Computed properties of Ag2BrICl2 (P1)

Ag2BrICl2 was derived from Ag2BrCl3 (Pm) by replacing 33.3% of the Cl by I in an ordered pattern.

Our DFT code relaxed the cell in r2SCAN+D3(BJ), with our DFT code's soft PAW datasets, plane waves to 500 eV, Gaussian smearing of 0.1 eV. That geometry also served for the hybrid HSE06+D3(BJ) (VASP).

Computing times, on virtual CPUs of a shared AMD EPYC server
Method | k-points | One run
r2SCAN+D3(BJ) (our DFT code) | 5×5×5 | 2.3 min on 2 CPUs
HISS (our DFT code) | 5×5×5 | 2.4 min on 8 CPUs
HSE06+D3(BJ) (VASP) | 6×6×6 | not given
One run is the wall time to compute the 12-atom cell from scratch, at fixed geometry with those k-points, plus any analysis of its bands, orbitals and charges, which differs between methods. HSE06+D3(BJ) (VASP) takes its exact exchange from every second k-point along each axis.

The formation energy's elemental references include the Br2 molecule and the I2 molecule. HSE06+D3(BJ) tends to make a metal's bands too wide and its moments too large, so a GGA is often nearer to measurement. The density of states is a broadened average over interpolated bands, and can be 20% or more from the value at the Fermi level itself.

Triclinic, P1 (No. 1), with a = 7.335 Å, b = 7.510 Å, c = 7.752 Å, α = 117.7°, β = 115.5°, γ = 90.5°
I (0.491, 0.850, 0.702), (0.998, 0.120, 0.707)
Cl (0.515, 0.394, 0.775), (0.984, 0.372, 0.237), (0.987, 0.865, 0.248), (0.017, 0.637, 0.778)
Br (0.494, 0.123, 0.254), (0.505, 0.629, 0.280)
Ag (0.012, 0.011, 0.011), (0.989, 0.501, 0.000), (0.517, 0.252, 0.008), (0.494, 0.749, 0.003)

At 0 K, r2SCAN+D3(BJ) finds no imaginary vibration at the zone centre. Its r2SCAN+D3(BJ) energy of mixing from Ag2BrCl3 and Ag2BrI3 in the Pm structure is −9 meV/atom.

Property | r2SCAN+D3(BJ) | HSE06+D3(BJ)
Formation energy (eV/atom) | −0.494 | n/a
Volume per atom (Å³) | 27.45 | n/a
Density of states within 0.4 eV of E_F (states/eV per atom) | 0.53 | 0.30

It has no band gap in r2SCAN+D3(BJ), and the states at the Fermi level are mainly I p, Cl p and Ag d. It has none in HISS or HSE06+D3(BJ) either. The hybrid HSE06+D3(BJ) in our DFT code has no result, as its relaxation didn't settle in 14 steps.